Relaxed structures: SiGe

Films of SiGe with (110) faces were cut to different thicknesses. Hydrogen caps every broken bond. The in-plane lattice was held at the bulk's, and all atoms relaxed.

The (110) surface of SiGe (F-43m), 13.9 Å film, hydrogen-capped, relaxed in PBE (GPAW):
18
Lattice="5.612 0 0 0 3.9683 0 0 0 27.4254" pbc="T T F"
H 4.724 1.984 6.518
H 2.25 0 6.563
Si 1.384 0 7.795
Ge 0.017 1.984 7.799
Ge 2.806 0 9.752
Si 4.205 1.984 9.752
Si 1.401 0 11.731
Ge 5.61 1.984 11.731
Ge 2.804 0 13.713
Si 4.207 1.984 13.713
Si 1.401 0 15.695
Ge 5.61 1.984 15.694
Ge 2.806 0 17.673
Si 4.205 1.984 17.673
Si 1.384 0 19.63
Ge 0.017 1.984 19.626
H 2.25 0 20.863
H 4.724 1.984 20.907

The (110) surface of SiGe (F-43m), 17.8 Å film, hydrogen-capped, relaxed in PBE (GPAW):
22
Lattice="5.612 0 0 0 3.9683 0 0 0 31.3847" pbc="T T F"
H 4.725 1.984 6.514
H 2.25 0 6.558
Si 1.384 0 7.791
Ge 0.017 1.984 7.795
Ge 2.806 0 9.747
Si 4.205 1.984 9.747
Si 1.402 0 11.726
Ge 5.611 1.984 11.727
Ge 2.805 0 13.709
Si 4.208 1.984 13.709
Si 1.401 0 15.692
Ge 5.611 1.984 15.692
Ge 2.805 0 17.676
Si 4.208 1.984 17.676
Si 1.402 0 19.658
Ge 5.611 1.984 19.658
Ge 2.806 0 21.637
Si 4.205 1.984 21.637
Si 1.384 0 23.594
Ge 0.017 1.984 23.59
H 2.25 0 24.827
H 4.725 1.984 24.871
